Relaxed structures: Ag2CdSnS2Se2

In Ag2CdSnS2Se2, every Sn atom was replaced by Ti, Ge or Pb. Each began in the structure of Ag2CdSnS2Se2, and the atoms and the lattice relaxed within its symmetry.

Ag2CdSnS2Se2 (Fmm2), relaxed in r2SCAN-L (VASP):
{"group": "Fmm2", "cell": {"a": 8.211, "b": 8.449, "c": 12.265}, "sites": [["Ag", "8b", 0.25, 0.25, 0.0012], ["Cd", "4a", 0, 0, 0.232], ["S", "8d", 0.2368, 0, 0.6163], ["Se", "8c", 0, 0.2433, 0.8603], ["Sn", "4a", 0, 0, 0.7369]]}

Ag2CdSnS2Se2 (Fmm2), relaxed in r2SCANh (VASP):
{"group": "Fmm2", "cell": {"a": 8.189, "b": 8.398, "c": 12.166}, "sites": [["Ag", "8b", 0.25, 0.25, 0.0005], ["Cd", "4a", 0, 0, 0.2325], ["S", "8d", 0.2367, 0, 0.6167], ["Se", "8c", 0, 0.2428, 0.8604], ["Sn", "4a", 0, 0, 0.7368]]}

Ag2CdTiS2Se2 (Fmm2), relaxed in PBEsol (our DFT code):
{"group": "Fmm2", "cell": {"a": 8.051, "b": 8.278, "c": 11.498}, "sites": [["Ag", "8b", 0.25, 0.25, 0.0021], ["Cd", "4a", 0, 0, 0.2383], ["S", "8d", 0.2339, 0, 0.6185], ["Se", "8c", 0, 0.2289, 0.8575], ["Ti", "4a", 0, 0, 0.73]]}

Ag2CdTiS2Se2 (Fmm2), relaxed in HSE06 (our DFT code):
{"group": "Fmm2", "cell": {"a": 8.141, "b": 8.33, "c": 11.87}, "sites": [["Ag", "8b", 0.25, 0.25, 0.0001], ["Cd", "4a", 0, 0, 0.2375], ["S", "8d", 0.2302, 0, 0.6231], ["Se", "8c", 0, 0.2283, 0.8545], ["Ti", "4a", 0, 0, 0.7317]]}

Ag2CdTiS2Se2 (Fmm2), relaxed in LDA (CP2K):
{"group": "Fmm2", "cell": {"a": 8.002, "b": 8.21, "c": 11.388}, "sites": [["Ag", "8b", 0.25, 0.25, 0.0016], ["Cd", "4a", 0, 0, 0.2393], ["S", "8d", 0.2335, 0, 0.6179], ["Se", "8c", 0, 0.2283, 0.8582], ["Ti", "4a", 0, 0, 0.7296]]}

Ag2CdGeS2Se2 (Fmm2), relaxed in r2SCANh (VASP):
{"group": "Fmm2", "cell": {"a": 8.01, "b": 8.232, "c": 11.931}, "sites": [["Ag", "8b", 0.25, 0.25, 0.0005], ["Cd", "4a", 0, 0, 0.2343], ["Ge", "4a", 0, 0, 0.7352], ["S", "8d", 0.2231, 0, 0.622], ["Se", "8c", 0, 0.2283, 0.855]]}

Ag2CdGeS2Se2 (Fmm2), relaxed in LDA (CP2K):
{"group": "Fmm2", "cell": {"a": 7.934, "b": 8.136, "c": 11.562}, "sites": [["Ag", "8b", 0.25, 0.25, 0.001], ["Cd", "4a", 0, 0, 0.234], ["Ge", "4a", 0, 0, 0.7351], ["S", "8d", 0.2248, 0, 0.618], ["Se", "8c", 0, 0.2307, 0.8588]]}

Ag2CdPbS2Se2 (Fmm2), relaxed in PBEsol (our DFT code):
{"group": "Fmm2", "cell": {"a": 8.27, "b": 8.483, "c": 11.927}, "sites": [["Ag", "8b", 0.25, 0.25, 0.0014], ["Cd", "4a", 0, 0, 0.2301], ["Pb", "4a", 0, 0, 0.7386], ["S", "8d", 0.2491, 0, 0.6074], ["Se", "8c", 0, 0.2432, 0.369]]}

Ag2CdPbS2Se2 (Fmm2), relaxed in r2SCAN-L (VASP):
{"group": "Fmm2", "cell": {"a": 8.337, "b": 8.59, "c": 12.246}, "sites": [["Ag", "8b", 0.25, 0.25, 0.0018], ["Cd", "4a", 0, 0, 0.2297], ["Pb", "4a", 0, 0, 0.7391], ["S", "8d", 0.246, 0, 0.6106], ["Se", "8c", 0, 0.2453, 0.3655]]}

Ag2CdPbS2Se2 (Fmm2), relaxed in r2SCAN+SOC (our DFT code):
{"group": "Fmm2", "cell": {"a": 8.296, "b": 8.522, "c": 12.186}, "sites": [["Ag", "8b", 0.25, 0.25, 0.0011], ["Cd", "4a", 0, 0, 0.2301], ["Pb", "4a", 0, 0, 0.7391], ["S", "8d", 0.2455, 0, 0.611], ["Se", "8c", 0, 0.2464, 0.3656]]}

Ag2CdPbS2Se2 (Fmm2), relaxed in HSE06 (our DFT code):
{"group": "Fmm2", "cell": {"a": 8.322, "b": 8.516, "c": 12.271}, "sites": [["Ag", "8b", 0.25, 0.25, 0.0002], ["Cd", "4a", 0, 0, 0.2305], ["Pb", "4a", 0, 0, 0.7389], ["S", "8d", 0.2434, 0, 0.6139], ["Se", "8c", 0, 0.2486, 0.3635]]}

Ag2CdPbS2Se2 (Fmm2), relaxed in LDA (CP2K):
{"group": "Fmm2", "cell": {"a": 8.19, "b": 8.383, "c": 11.819}, "sites": [["Ag", "8b", 0.25, 0.25, 0.0009], ["Cd", "4a", 0, 0, 0.2317], ["Pb", "4a", 0, 0, 0.7379], ["S", "8d", 0.2463, 0, 0.6082], ["Se", "8c", 0, 0.247, 0.3683]]}

Ag2CdGeS2Se2 (Fmm2), held on the lattice of Ag2CdSnS2Se2, relaxed in r2SCAN (our DFT code):
{"group": "Fmm2", "cell": {"a": 8.201, "b": 8.413, "c": 12.165}, "sites": [["Ag", "8b", 0.25, 0.25, 0.0003], ["Cd", "4a", 0, 0, 0.2351], ["Ge", "4a", 0, 0, 0.7347], ["S", "8d", 0.2224, 0, 0.6228], ["Se", "8c", 0, 0.2274, 0.8543]]}

Ag2CdGeS2Se2 (Fmm2), held on the lattice of Ag2CdSnS2Se2, relaxed in PBEsol (our DFT code):
{"group": "Fmm2", "cell": {"a": 8.148, "b": 8.364, "c": 11.925}, "sites": [["Ag", "8b", 0.25, 0.25, 0.001], ["Cd", "4a", 0, 0, 0.2344], ["Ge", "4a", 0, 0, 0.7347], ["S", "8d", 0.2249, 0, 0.6192], ["Se", "8c", 0, 0.2299, 0.8574]]}

Ag2CdGeS2Se2 (Fmm2), held on the lattice of Ag2CdSnS2Se2, relaxed in HSE06 (our DFT code):
{"group": "Fmm2", "cell": {"a": 8.223, "b": 8.418, "c": 12.238}, "sites": [["Ag", "8b", 0.25, 0.25, 0.4994], ["Cd", "4a", 0, 0, 0.2358], ["Ge", "4a", 0, 0, 0.7346], ["S", "8d", 0.222, 0, 0.6246], ["Se", "8c", 0, 0.2268, 0.853]]}

Ag2CdGeS2Se2 (Fmm2), held on the lattice of Ag2CdSnS2Se2, relaxed in LDA (CP2K):
{"group": "Fmm2", "cell": {"a": 8.099, "b": 8.29, "c": 11.806}, "sites": [["Ag", "8b", 0.25, 0.25, 0.0005], ["Cd", "4a", 0, 0, 0.2354], ["Ge", "4a", 0, 0, 0.7343], ["S", "8d", 0.2239, 0, 0.6187], ["Se", "8c", 0, 0.2292, 0.8582]]}
